Relaxed structures: CuInO2

One point defect at a time was put into CuInO2: O vacancy; In vacancy. The perfect cell has 32 atoms. Its lattice was held, and the atoms relaxed.

A neutral O vacancy in CuInO2 (P63/mmc), 32-atom cell, relaxed in PBE (VASP):
{"group": "P3m1", "cell": {"a": 6.721, "c": 11.678}, "sites": [["Cu", "1a", 0, 0, 0.2189], ["Cu", "1c", "2/3", "1/3", 0.7531], ["Cu", "3d", 0.0133, 0.5067, 0.2513], ["Cu", "3d", 0.1596, 0.3191, 0.7511], ["In", "1b", "1/3", "2/3", 0.5054], ["In", "1b", "1/3", "2/3", 0.9949], ["In", "3d", 0.3293, 0.1647, 0.0083], ["In", "3d", 0.3308, 0.1654, 0.4966], ["O", "1a", 0, 0, 0.3941], ["O", "1c", "2/3", "1/3", 0.5917], ["O", "1c", "2/3", "1/3", 0.9144], ["O", "3d", 0.004, 0.502, 0.4092], ["O", "3d", 0.0076, 0.5038, 0.0938], ["O", "3d", 0.1633, 0.3266, 0.9102], ["O", "3d", 0.1641, 0.3282, 0.5917]]}

A neutral In vacancy in CuInO2 (P63/mmc), 32-atom cell, spin-polarized, relaxed in PBE (VASP):
{"group": "P-3m1", "cell": {"a": 6.721, "c": 11.678}, "sites": [["Cu", "2d", "1/3", "2/3", 0.7484], ["Cu", "6i", 0.19, 0.38, 0.2503], ["In", "1b", 0, 0, 0.5], ["In", "3e", 0, 0.5, 0], ["In", "3f", 0, 0.5, 0.5], ["O", "2d", "1/3", "2/3", 0.5902], ["O", "2d", "1/3", "2/3", 0.9035], ["O", "6i", 0.1671, 0.3343, 0.4086], ["O", "6i", 0.1831, 0.3663, 0.0985]]}
